Computed properties of Hf2MoPt (P4/mmm)

The starting structure is a calculated one from the Open Quantum Materials Database.

How was it computed?
The geometry is from r2SCAN (our DFT code, 500 eV cutoff) under symmetry constraints. Values from the hybrid HSE06 (our DFT code) follow a separate relaxation.

Computing times, on virtual CPUs of a shared AMD EPYC server
Method | k-points | One run
r2SCAN (our DFT code) | 12×12×6 | 55 s on 1 CPU
TM (VASP) | 12×12×6 | not given
r2SCAN+SOC (our DFT code) | 12×12×6 | 1.8 min on 1 CPU
HSE06 (our DFT code) | 10×10×5 | 50 s on 4 CPUs
PBEsol+DMFT (w2dynamics) | 16×16×8 | not given
One run is the wall time to compute the 4-atom cell from scratch, at fixed geometry with those k-points, plus any analysis of its bands, orbitals and charges, which differs between methods. DMFT's k-points and times are for primitive cells, which can have fewer atoms, and one run covers its bands and all the iterations of its loop.

The plasma energy is the unscreened one, from the bands' slopes on the Fermi surface, which was sampled on a fine grid of its own, and not on the k-mesh. It is not the plasmon's energy, which is shifted by transitions between bands. Among metals that have been measured, Drude fits to optical data mostly come within 10% of such values for simple and noble metals. They are up to about 40% lower for transition metals and their compounds, and lower still for strongly correlated ones. The mean over directions is a root mean square. Spin-orbit coupling can matter with Hf and Pt: in tests on metals with 5d elements, it lowered the plasma energy by 5% typically and 17% at most. The resistivity is only the part that phonons cause in a perfect, ordered crystal, by the Boltzmann equation with harmonic phonons and no thermal expansion. In tests, half of 74 compounds measured 1.1 to 2 times r2SCAN's value, or 1.2 to 2.1 times PBEsol's, in part from their defects. A quarter measured more, carbides often several times as much, and a few about a third less than was computed. Spin-orbit coupling is left out, and can matter with Hf or Pt: in tests with Ta, W, Re, Ir and Pt, leaving it out put the resistivity 4 to 36% low. The mean over directions is the inverse of the mean conductivity, and is near a polycrystal's value. HSE06 tends to make a metal's bands too wide and its moments too large, so a GGA is often nearer to measurement.

What does the calculation predict?
Property | r2SCAN | HSE06
Formation energy (eV/atom) | −0.673 | −0.683
Volume per atom (Å³) | 18.03 | 18.07
Resistivity from phonons at 300 K (mean over directions), in μΩ cm | 16.9 | n/a
Drude plasma energy (mean over directions), in eV | 4.96 | n/a

It has no band gap in r2SCAN, and the states at the Fermi level are mainly Mo d and Hf d. It has none in HSE06 either. Dynamical mean-field theory (PBEsol+DMFT in w2dynamics; U = 3.2 eV and J = 0.53 eV on Mo d) describes the paramagnet at 600 K. Such results depend on U and J. The paramagnet is a Fermi liquid. It has a mass enhancement of 1.1 and no large unscreened d moment.

What is known of its stability?
At 0 K, r2SCAN finds no imaginary vibration in a supercell of 128 atoms.

Where are the atoms?
The crystal is tetragonal (P4/mmm). Its primitive cell in JSON:
{"lattice_angstrom": [[3.3377, 0.0, 0.0], [0.0, 3.3377, 0.0], [0.0, 0.0, 6.473]], "species": ["Mo", "Hf", "Hf", "Pt"], "fractional": [[0.5, 0.5, 0.0], [0.0, 0.0, 0.2446], [0.0, 0.0, 0.7554], [0.5, 0.5, 0.5]]}